Relaxed structures: TaMoAs2I2

A uniaxial stress strained TaMoAs2I2 along [010]. Positive strain is tensile. Indices refer to the conventional cell of the ordered crystal (Cm). On the hexagonal axes of the simpler crystal in which Mo and Ta aren't told apart, [010] is of the type <11-20>. The atoms and the rest of the lattice relaxed, so that the only stress is the imposed one.

TaMoAs2I2 (Cm), -2% uniaxial strain along [010], relaxed in PBE+D3(BJ) (VASP):
{"group": "Cm", "cell": {"a": 12.918, "b": 3.419, "c": 6.077, "beta": 99.33}, "sites": [["As", "2a", 0.1328, 0, 0.7181], ["As", "2a", 0.1353, 0.5, 0.2058], ["I", "2a", 0.3559, 0, 0.1146], ["I", "2a", 0.3566, 0.5, 0.6192], ["Mo", "2a", 0.0075, 0.5, 0.8381], ["Ta", "2a", 0.0128, 0, 0.3378]]}

TaMoAs2I2 (Cm), -1% uniaxial strain along [010], relaxed in PBE+D3(BJ) (VASP):
{"group": "Cm", "cell": {"a": 12.889, "b": 3.454, "c": 6.067, "beta": 99.18}, "sites": [["As", "2a", 0.1326, 0, 0.7176], ["As", "2a", 0.135, 0.5, 0.2055], ["I", "2a", 0.3561, 0, 0.1156], ["I", "2a", 0.3569, 0.5, 0.6203], ["Mo", "2a", 0.0075, 0.5, 0.8375], ["Ta", "2a", 0.0128, 0, 0.3371]]}

TaMoAs2I2 (Cm), +1% uniaxial strain along [010], relaxed in PBE+D3(BJ) (VASP):
{"group": "Cm", "cell": {"a": 12.83, "b": 3.524, "c": 6.047, "beta": 98.85}, "sites": [["As", "2a", 0.1323, 0, 0.7165], ["As", "2a", 0.1344, 0.5, 0.2048], ["I", "2a", 0.3564, 0, 0.1177], ["I", "2a", 0.3575, 0.5, 0.6227], ["Mo", "2a", 0.0076, 0.5, 0.8362], ["Ta", "2a", 0.0128, 0, 0.3357]]}

TaMoAs2I2 (Cm), +2% uniaxial strain along [010], relaxed in PBE+D3(BJ) (VASP):
{"group": "Cm", "cell": {"a": 12.801, "b": 3.559, "c": 6.035, "beta": 98.67}, "sites": [["As", "2a", 0.3659, 0, 0.7955], ["As", "2a", 0.3679, 0.5, 0.2841], ["I", "2a", 0.1423, 0, 0.376], ["I", "2a", 0.1434, 0.5, 0.8812], ["Mo", "2a", 0.4923, 0, 0.1644], ["Ta", "2a", 0.4872, 0.5, 0.6651]]}

TaMoAs2I2 (Cm), +2% uniaxial strain along [010], other dimensions held, relaxed in PBE+D3(BJ) (VASP):
{"group": "Cm", "cell": {"a": 12.862, "b": 3.559, "c": 6.057, "beta": 99.02}, "sites": [["As", "2a", 0.3664, 0, 0.7944], ["As", "2a", 0.3685, 0.5, 0.283], ["I", "2a", 0.1417, 0, 0.3775], ["I", "2a", 0.1429, 0.5, 0.8826], ["Mo", "2a", 0.4924, 0, 0.1641], ["Ta", "2a", 0.4871, 0.5, 0.6646]]}
